Nb3HfV2GeSi2 (Amm2)

Nb3HfV2GeSi2 was built from Zr3Ti3GeSi2 (P-62m) by replacing Ti by Hf, then replacing Zr by Nb, then replacing 66.7% of the Hf by V in an ordered pattern.

How was it computed?
The geometry is from r2SCAN (VASP, 500 eV cutoff) under symmetry constraints. Values from PBEsol (VASP) and the machine-learned potential SevenNet-l3i5 follow a separate relaxation.

Computing times, on virtual CPUs of a shared Intel Xeon server
Method | k-points | One run
r2SCAN (VASP) | 6×6×10 | not given
r2SCAN (GPAW) | 6×6×10 | 7.2 min on 8 CPUs
PBEsol (VASP) | 6×6×10 | not given
SevenNet-l3i5 | n/a | under 1 s on 1 CPU
PBEsol+DMFT (w2dynamics) | 10×6×6 | not given
One run is the wall time to compute the 9-atom cell from scratch, at fixed geometry with those k-points, plus any analysis of its bands, orbitals and charges, which differs between methods. DMFT's k-points and times are for primitive cells, which can have fewer atoms, and one run covers its bands and all the iterations of its loop.

r2SCAN tends to overstate a metal's moments. The spins were started parallel, and another order may lie lower.

What does the calculation predict?
Method | Formation energy (eV/atom) | Spin moment per atom (μB) | Volume per atom (Å³) | Bulk modulus (GPa)
r2SCAN | −0.542 | 0.31 | 16.02 | n/a
PBEsol | −0.523 | 0.13 | 15.64 | n/a
SevenNet-l3i5 | −0.495 | n/a | 16.09 | 157

It has no band gap in r2SCAN, and the states at the Fermi level are mainly V d and Nb d. Dynamical mean-field theory (PBEsol+DMFT in w2dynamics; U = 3 eV and J = 0.48 eV on Nb d; U = 4.9 eV and J = 0.64 eV on V d) describes the paramagnet at 600 K. Such results depend on U and J. The paramagnet is a metal whose quasiparticles are damped, so its mass enhancement is rough. It has a mass enhancement of 1.5 and no large unscreened d moment.

What is known of its stability?
At 0 K, SevenNet-l3i5 finds it unstable, with imaginary vibration in a supercell of 72 atoms (down to 41i cm⁻¹). Its r2SCAN energy of mixing from Nb3Hf3GeSi2 and Nb3V3GeSi2 in the P-62m structure is +40 meV/atom.

Where are the atoms?
The crystal is orthorhombic (Amm2). Its primitive cell in POSCAR format:
Nb3HfV2GeSi2
1.0
6.976 0 0
-3.488 5.8873 0
0 0 3.5114
Si Hf V Ge Nb
2 1 2 1 3
Direct
0.3217 0.6593 0.5
0.6624 0.3407 0.5
0.7465 0 0.5
0.2663 0.2621 0.5
0.0042 0.7379 0.5
0.0209 0 0
0.4092 0 0
0.5763 0.5838 0
0.9925 0.4162 0